WMoPtSi3 (Amm2)

WMoPtSi3 was derived from WMoGeSi3 (Amm2; itself made from WSi2 by substitution) by replacing Ge by Pt.

We optimised the atoms and lattice with plane-wave r2SCAN in VASP, keeping the symmetry. For comparison we relaxed it with PBEsol (VASP) and the machine-learned potential MACE-MPA-0.

Computing times, on virtual CPUs of a shared Intel Xeon server
Method | k-points | One run
r2SCAN (VASP) | 9×10×10 | not given
r2SCAN (GPAW) | 9×10×10 | 3.5 min on 8 CPUs
PBEsol (VASP) | 9×10×10 | not given
TPSS (VASP) | 9×10×10 | not given
MACE-MPA-0 | n/a | under 1 s on 1 CPU
One run is the wall time to compute the 6-atom cell from scratch, at fixed geometry with those k-points, plus any analysis of its bands, orbitals and charges, which differs between methods.

The density of states is a broadened average over interpolated bands, and can be 20% or more from the value at the Fermi level itself.

The crystal is orthorhombic (Amm2). Its primitive cell in extended XYZ format, in Å:
6
Lattice="4.5208 0 0 0 2.2627 4.1603 0 -2.2627 4.1603" pbc="T T T"
Si 0 0 2.793
Si 2.26 0 1.314
Si 2.26 0 6.889
Pt 0 0 5.718
Mo 2.26 0 4.004
W 0 0 0.082

Method | Formation energy (eV/atom) | Volume per atom (Å³) | Bulk modulus (GPa) | Density of states at E_F (states/eV per atom)
r2SCAN | −0.045 | 14.19 | n/a | 0.65
PBEsol | −0.186 | 14.05 | n/a | 0.69
MACE-MPA-0 | −0.195 | 14.30 | 234 | n/a

It has no band gap in r2SCAN, and the states at the Fermi level are mainly Mo d and W d.

At 0 K, MACE-MPA-0 finds no imaginary vibration in a supercell of 48 atoms.